Computed properties of InGeTe2 (Imma)

InGeTe2 was derived from InGeTe2 (R-3m) by rearranging the Ge and In atoms into a pattern of space group Imma.

How was it computed?
The geometry is from r2SCAN (VASP, 500 eV cutoff) under symmetry constraints. Values from PBEsol (Quantum ESPRESSO) and the machine-learned potential PET-MAD-S 1.6 follow a separate relaxation.

Computing times, on virtual CPUs of a shared AMD EPYC server
Method | k-points | One run
r2SCAN (VASP) | 5×5×5 | not given
r2SCAN (GPAW) | 5×5×5 | 32 min on 8 CPUs
PBEsol (Quantum ESPRESSO) | 5×5×5 | not given
PET-MAD-S 1.6 | n/a | under 1 s on 1 CPU
One run is the wall time to compute the 16-atom cell from scratch, at fixed geometry with those k-points, plus any analysis of its bands, orbitals and charges, which differs between methods.

A machine-learned potential finds that this structure, once disturbed, distorts and gains at least 5 meV per atom. The density of states is a broadened average over interpolated bands, and can be 20% or more from the value at the Fermi level itself.

Where are the atoms?
{"space_group": "Imma (No. 74)", "abc_angstrom": [8.623, 12.18, 8.662], "angles": [90, 90, 90], "sites": [["Ge", "4d", 0.25, 0.25, 0.75], ["Ge", "4a", 0, 0, 0], ["In", "4b", 0, 0, 0.5], ["In", "4c", 0.25, 0.25, 0.25], ["Te", "8g", 0.25, 0.0049, 0.75], ["Te", "4e", 0, 0.75, 0.0091], ["Te", "4e", 0, 0.25, 0.5098]]}

What does the calculation predict?
Property | Method and value
Formation energy (eV/atom) | r2SCAN gives −0.178, PBEsol gives −0.173, PET-MAD-S 1.6 gives −0.201
Volume per atom (Å³) | r2SCAN gives 28.43, PBEsol gives 27.39, PET-MAD-S 1.6 gives 28.45
Bulk modulus (GPa) | PET-MAD-S 1.6 gives 43
Density of states within 0.4 eV of E_F (states/eV per atom) | r2SCAN gives 0.35, PBEsol gives 0.37

It has no band gap in r2SCAN, and the states at the Fermi level are mainly Te p and In s.

What is known of its stability?
At 0 K, PET-MAD-S 1.6 finds it unstable, with imaginary vibration at the zone centre (down to 93i cm⁻¹).